Crystal record: MgCuO2 (P21/m)

The starting structure is Materials Project mp-1409697.

VASP relaxed the cell in r2SCAN, with PBE PAW potentials (O, Mg, Cu), a 520 eV cutoff, Gaussian smearing of 0.02 eV. A copy was also relaxed with PBEsol (VASP) and the machine-learned potential MACE-MPA-0+D3(BJ).

Computing times, on virtual CPUs of a shared Intel Xeon server
Method | k-points | One run
r2SCAN (VASP) | 4×9×4 | not given
r2SCAN (GPAW) | 4×9×4 | 12 min on 8 CPUs
PBEsol (VASP) | 4×9×4 | not given
r2SCAN+D4 (VASP) | 4×9×4 | not given
MACE-MPA-0+D3(BJ) | n/a | under 1 s on 1 CPU
One run is the wall time to compute the 16-atom cell from scratch, at fixed geometry with those k-points, plus any analysis of its bands, orbitals and charges, which differs between methods.

data_MgCuO2
_symmetry_space_group_name_H-M 'P21/m'
_symmetry_Int_Tables_number 11
_cell_length_a 7.442
_cell_length_b 2.862
_cell_length_c 7.459
_cell_angle_alpha 90
_cell_angle_beta 97.89
_cell_angle_gamma 90
loop_
_atom_site_label
_atom_site_fract_x
_atom_site_fract_y
_atom_site_fract_z
O1 0.2672 0.25 0.9006
O2 0.5218 0.25 0.6675
O3 0.1085 0.25 0.2068
O4 0.1685 0.75 0.5423
Mg1 0.0445 0.25 0.6746
Mg2 0.3157 0.25 0.4336
Cu1 0.1885 0.75 0.0577
Cu2 0.5951 0.25 0.2113

Mg has 6 O at 2.03 to 2.20 Å.

At 0 K, PBEsol finds no imaginary vibration at the zone centre.

Property | r2SCAN | PBEsol | MACE-MPA-0+D3(BJ)
Formation energy (eV/atom) | −1.803 | −1.640 | −1.748
Bulk modulus (GPa) | n/a | n/a | 129

The hybrid HSE06 in the program VASP has no result, as it failed a test of convergence.